K2CoNiF6 (Fm-3m)

The starting structure is that of Rb2CuMnF6 (Fm-3m), with Cu replaced by Ni, Mn replaced by Co, and Rb replaced by K.

Method
VASP relaxed the atoms and the lattice in PBE+U, with PBE PAW potentials (F, K_sv, Co, Ni_pv), a 520 eV cutoff, Gaussian smearing of 0.05 eV, U = 3.32 eV on Co d, U = 6.2 eV on Ni d and 5×5×5 k-points along the computed cell's own vectors. r2SCAN was run once at that geometry, with no U, from the same starting spins. The spins are collinear and spin–orbit coupling is left out, so no moment has an orbital part. An atom's moment is the part within a sphere round it, so the atoms' moments needn't add up to the cell's. In a test, such moments on V to Ni lay typically 0.2 to 0.4 μB from measured ordered moments. In a test, a search of spin orders like the one below ended with antiparallel spins for three in four known antiferromagnets, and with parallel ones for seven in eight ferromagnets.

Computing times, on virtual CPUs of a shared server
Method | k-points | Work | Runs | Total CPU time
PBE+U (VASP) | 5×5×5 | 1 cell of 10 atoms, relaxed | 15 | 6.8 h
r2SCAN (VASP) | 5×5×5 | 1 cell of 10 atoms, fixed geometry | 1 | 98 min
A total includes any relaxation, mostly from another method's geometry, and further runs for band edges, spin states, other properties or references, whose cells and meshes can differ.

The PBE+U formation energy is against the pure elements, each relaxed by the same method but with no U on Co or Ni. It includes the fitted corrections of Wang et al. (2021) that the Materials Project uses: −0.462 eV for each F, −1.638 eV for each Co and −2.541 eV for each Ni. In a test on known compounds, such values lay typically 0.05 eV per atom from measured enthalpies, and over 0.18 in one case of ten. It doesn't show whether the crystal is stable against other compounds.

Structure
The crystal is cubic, Fm-3m (No. 225), with a = 8.180 Å. These and the sites are of the conventional cell, and the computed one has 10 atoms.

Element | Site | Position | Spin moment in PBE+U (μB) | Spin moment in r2SCAN (μB)
F | 24e | 0, 0, 0.2486 | 0.00 | 0.00
K | 8c | 1/4, 1/4, 1/4 | 0.00 | 0.00
Co | 4b | 0, 0, 1/2 | 2.77 | 2.72
Ni | 4a | 0, 0, 0 | −1.82 | −1.73

Results
Net spin moment of the 10-atom cell: PBE+U gives 1.00 μB, r2SCAN gives 1.00 μB
Formation energy: PBE+U gives −2.678 eV/atom
Volume: PBE+U gives 13.68 Å³ per atom

In PBE+U the state given has antiparallel spins that don't cancel, and a gap at the computed k-points. Its spins started with sizes of 4 μB on Co and 3 μB on Ni. The crystal was first relaxed from a start with parallel spins, and two other patterns of signs were then tried at that geometry. The lower lay 2242 meV per atom of Co or Ni below the first state, so it was relaxed in its turn and was taken further. The first had parallel spins, with a net moment of 5.00 μB for this cell. An order that wasn't tried may lie lower. While the symmetry was kept, the lowest of these states had partly filled d levels and no gap. So it was relaxed again with no symmetry, which lets the d orbitals fill otherwise. That lowered it by 115 meV per atom, and gave the structure and values here. The orders weren't compared again. Any distortions of under 0.02 Å were then averaged out.